Relaxed structures: Sc2Ni2Sn

A uniaxial stress strained Sc2Ni2Sn along [001]. Positive strain is tensile. Indices refer to the conventional cell of the ordered crystal (P4/mbm). The atoms and the rest of the lattice relaxed, so that the only stress is the imposed one.

Sc2Ni2Sn (P4/mbm), -1.5% uniaxial strain along [001], relaxed in PBE (VASP):
{"group": "P4/mbm", "cell": {"a": 7.153, "c": 3.352}, "sites": [["Ni", "4g", 0.1231, 0.6231, 0], ["Sc", "4h", 0.1702, 0.3298, 0.5], ["Sn", "2a", 0, 0, 0]]}

Sc2Ni2Sn (P4/mbm), -0.75% uniaxial strain along [001], relaxed in PBE (VASP):
{"group": "P4/mbm", "cell": {"a": 7.133, "c": 3.378}, "sites": [["Ni", "4g", 0.1231, 0.6231, 0], ["Sc", "4h", 0.1703, 0.3297, 0.5], ["Sn", "2a", 0, 0, 0]]}

Sc2Ni2Sn (P4/mbm), +0.75% uniaxial strain along [001], relaxed in PBE (VASP):
{"group": "P4/mbm", "cell": {"a": 7.097, "c": 3.429}, "sites": [["Ni", "4g", 0.1234, 0.6234, 0], ["Sc", "4h", 0.1704, 0.3296, 0.5], ["Sn", "2a", 0, 0, 0]]}

Sc2Ni2Sn (P4/mbm), +1.5% uniaxial strain along [001], relaxed in PBE (VASP):
{"group": "P4/mbm", "cell": {"a": 7.079, "c": 3.454}, "sites": [["Ni", "4g", 0.1235, 0.6235, 0], ["Sc", "4h", 0.1703, 0.3297, 0.5], ["Sn", "2a", 0, 0, 0]]}

Sc2Ni2Sn (P4/mbm), +1.5% uniaxial strain along [001], other dimensions held, relaxed in PBE (VASP):
{"group": "P4/mbm", "cell": {"a": 7.115, "c": 3.454}, "sites": [["Ni", "4g", 0.1232, 0.6232, 0], ["Sc", "4h", 0.1702, 0.3298, 0.5], ["Sn", "2a", 0, 0, 0]]}
